Relaxed structures: Fe2Co2PtNi

One point defect at a time was put into Fe2Co2PtNi: Co vacancy (13-fold site); Ni vacancy. The perfect cell has 24 atoms. Its lattice was held, and the atoms relaxed.

Fe2Co2PtNi (P4mm), spin-polarized, relaxed in PBE (VASP):
{"group": "P4mm", "cell": {"a": 2.869, "c": 8.837}, "sites": [["Co", "1b", 0.5, 0.5, 0.1916], ["Co", "1b", 0.5, 0.5, 0.5024], ["Fe", "1a", 0, 0, 0.3398], ["Fe", "1a", 0, 0, 0.6608], ["Ni", "1b", 0.5, 0.5, 0.8059], ["Pt", "1a", 0, 0, 0.9995]]}

A neutral Co vacancy (13-fold site) in Fe2Co2PtNi (P4mm), 24-atom cell, spin-polarized, relaxed in PBE (VASP):
{"group": "I4mm", "cell": {"a": 5.737, "c": 17.675}, "sites": [["Co", "2a", 0, 0, 0.002], ["Co", "2a", 0, 0, 0.1554], ["Co", "2a", 0, 0, 0.4989], ["Co", "4b", 0, 0.5, 0.154], ["Co", "4b", 0, 0.5, 0.4998], ["Fe", "8c", 0.2432, 0.2432, 0.5832], ["Fe", "8c", 0.2498, 0.2498, 0.4202], ["Ni", "2a", 0, 0, 0.343], ["Ni", "2a", 0, 0, 0.8468], ["Ni", "4b", 0, 0.5, 0.3456], ["Pt", "8c", 0.2437, 0.2437, 0.7468]]}

A neutral Ni vacancy in Fe2Co2PtNi (P4mm), 24-atom cell, spin-polarized, relaxed in PBE (VASP):
{"group": "I4mm", "cell": {"a": 5.737, "c": 17.675}, "sites": [["Co", "2a", 0, 0, 0.1544], ["Co", "2a", 0, 0, 0.4992], ["Co", "2a", 0, 0, 0.6575], ["Co", "2a", 0, 0, 0.9952], ["Co", "4b", 0, 0.5, 0.1559], ["Co", "4b", 0, 0.5, 0.4979], ["Fe", "8c", 0.2427, 0.2427, 0.4167], ["Fe", "8c", 0.2497, 0.2497, 0.0797], ["Ni", "2a", 0, 0, 0.8462], ["Ni", "4b", 0, 0.5, 0.3471], ["Pt", "8c", 0.2448, 0.2448, 0.2533]]}
